Ga2CrTeO8 (Cmmm)

Ga2CrTeO8 was modelled from In2CrTeO8 (Cmmm) by replacing In by Ga.

How was it computed?
Structure relaxed by r2SCAN in the program VASP. Also run on that structure: the hybrid HSE06 (VASP). Relaxed separately: PBEsol (VASP) and the machine-learned potential PET-OMat-S.

Computing times, on virtual CPUs of a shared Intel Xeon server
Method | k-points | One run
r2SCAN (VASP) | 7×7×5 | 3.4 min on 6 CPUs
PBEsol (VASP) | 7×7×5 | 7.6 min on 8 CPUs
HSE06 (VASP) | 4×4×3 | 23 min on 16 CPUs
PET-OMat-S | n/a | under 1 s on 1 CPU
One run is the wall time to compute the 12-atom cell from scratch, at fixed geometry with those k-points, plus any analysis of its bands, orbitals and charges, which differs between methods.

Spin-orbit coupling is left out of the properties listed below, though the crystal holds Te. The density of states is a broadened average over interpolated bands, and can be 20% or more from the value at the Fermi level itself. The spins were started parallel, and another order may lie lower.

What does the calculation predict?
Property | Method and value
Band gap (eV) | r2SCAN gives 0.28, HSE06 gives 2.11, PBEsol gives 0.00
Formation energy (eV/atom) | r2SCAN gives −1.796, PBEsol gives −1.659
Spin moment per atom (μB) | r2SCAN gives 0.17, HSE06 gives 0.17, PBEsol gives 0.17
Volume per atom (Å³) | r2SCAN gives 10.23, PBEsol gives 10.27, PET-OMat-S gives 10.68
Bulk modulus (GPa) | PET-OMat-S gives 178
Density of states within 0.4 eV of E_F (states/eV per atom) | PBEsol gives 0.18

The r2SCAN gap is so narrow that the bands may be crossed or inverted. PBEsol+DMFT in the program w2dynamics has no result, as its self-consistent loop didn't settle.

What is known of its stability?
At 0 K, PET-OMat-S finds no imaginary vibration in a supercell of 48 atoms.

Where are the atoms?
data_Ga2CrTeO8
_symmetry_space_group_name_H-M 'Cmmm'
_symmetry_Int_Tables_number 65
_cell_length_a 6.284
_cell_length_b 6.524
_cell_length_c 5.989
_cell_angle_alpha 90
_cell_angle_beta 90
_cell_angle_gamma 90
loop_
_atom_site_label
_atom_site_fract_x
_atom_site_fract_y
_atom_site_fract_z
O1 0.2044 0 0
O2 0.1962 0 0.5
O3 0 0.3091 0.2534
Cr1 0 0.5 0
Ga1 0 0 0.2439
Te1 0 0.5 0.5